Relaxed structures: BaSrAl8

One point defect at a time was put into BaSrAl8: Al vacancy (site 1 of 3); Al vacancy (site 2 of 3); Al vacancy (site 3 of 3). The perfect cell has 30 atoms. Its lattice was held, and the atoms relaxed.

BaSrAl8 (C2/m), relaxed in PBE (VASP):
{"group": "C2/m", "cell": {"a": 6.387, "b": 11.29, "c": 6.385, "beta": 90.0}, "sites": [["Al", "4g", 0, 0.3823, 0], ["Al", "4h", 0, 0.117, 0.5], ["Al", "8j", 0.2499, 0.251, 0.7485], ["Ba", "2a", 0, 0, 0], ["Sr", "2d", 0, 0.5, 0.5]]}

A neutral Al vacancy (site 1 of 3) in BaSrAl8 (C2/m), 30-atom cell, spin-polarized, relaxed in PBE (VASP):
29
Lattice="-6.3866 0 6.3846 3.1933 -5.6452 6.3846 3.1933 5.6452 6.3846" pbc="T T T"
Al 0.04 -1.258 3.221
Al 0.002 1.437 3.178
Al 1.598 -2.823 4.801
Al -3.169 -1.343 6.389
Al 3.16 -1.248 6.359
Ba -0.007 0.078 6.382
Al -3.215 1.344 6.364
Al 3.198 1.454 6.409
Ba 3.208 5.557 6.414
Al 1.568 -2.813 7.894
Al -1.594 -2.859 7.989
Al -1.6 2.864 7.984
Al 1.631 2.826 8.072
Al -0.009 -1.342 9.554
Sr 3.171 -0.061 9.559
Sr -3.175 0.054 9.576
Al 0.006 1.33 9.583
Al 1.556 -2.836 11.138
Al -1.652 -2.797 11.164
Al -1.558 2.815 11.193
Al 1.649 2.83 11.152
Al 3.251 -1.458 12.709
Al 3.204 1.26 12.735
Ba -0.001 -0.021 12.789
Al -1.639 -2.82 14.314
Al -1.548 2.848 14.441
Sr 3.193 -0.006 15.947
Al -0.076 -1.451 16.031
Al -0.013 1.261 15.991

A neutral Al vacancy (site 2 of 3) in BaSrAl8 (C2/m), 30-atom cell, relaxed in PBE (VASP):
29
Lattice="-6.3866 0 6.3846 3.1933 -5.6452 6.3846 3.1933 5.6452 6.3846" pbc="T T T"
Al 0 -1.31 3.192
Al 0 1.397 3.192
Al 1.566 -2.833 4.774
Al 1.646 2.856 4.801
Al -3.193 -1.342 6.385
Ba -0.034 0.067 6.375
Al -1.578 -2.817 7.973
Al 1.547 -2.789 7.968
Al -1.686 2.818 7.961
Al 1.628 2.812 7.995
Al -0.055 1.355 9.543
Sr 0.004 -5.639 9.57
Al 0 -1.313 9.59
Sr -3.197 0.006 9.584
Sr 3.193 -0.008 9.577
Al -1.507 -2.827 11.193
Al -1.615 2.828 11.18
Al 1.593 2.81 11.163
Al 1.441 -2.931 11.253
Ba -3.159 -5.579 12.779
Al -3.149 -1.396 12.781
Al 3.149 -1.396 12.758
Ba 0 0.086 12.769
Al -3.183 1.3 12.783
Al 3.183 1.3 12.756
Al -1.441 -2.931 14.285
Al -1.593 2.81 14.376
Al 0 -1.313 15.949
Al 0.055 1.355 15.995

A neutral Al vacancy (site 3 of 3) in BaSrAl8 (C2/m), 30-atom cell, relaxed in PBE (VASP):
29
Lattice="-6.3866 0 6.3846 3.1933 -5.6452 6.3846 3.1933 5.6452 6.3846" pbc="T T T"
Al 0.031 -1.341 3.193
Al 0.021 1.325 3.203
Al 1.704 -2.936 4.623
Al 1.645 2.808 4.776
Al -3.233 1.316 6.343
Ba 3.183 -5.58 6.362
Al -3.205 -1.387 6.419
Ba 0 0.012 6.385
Al 1.622 -2.779 8.031
Al -1.645 2.808 7.993
Al 1.597 2.819 7.984
Al -1.704 -2.936 8.146
Sr -0.009 -5.607 9.57
Al -0.031 -1.341 9.577
Sr 3.202 0.039 9.584
Sr -3.193 0.103 9.577
Al -0.021 1.325 9.566
Al -1.634 -2.841 11.098
Al -1.627 2.813 11.139
Al 1.572 2.866 11.122
Al 1.597 -2.826 11.17
Al -3.182 -1.387 12.735
Al 3.193 -1.344 12.769
Ba 0.011 0.065 12.792
Al -3.153 1.316 12.811
Al 3.193 1.396 12.769
Al -1.566 -2.832 14.4
Al -1.56 2.804 14.44
Al 0 -1.297 15.962
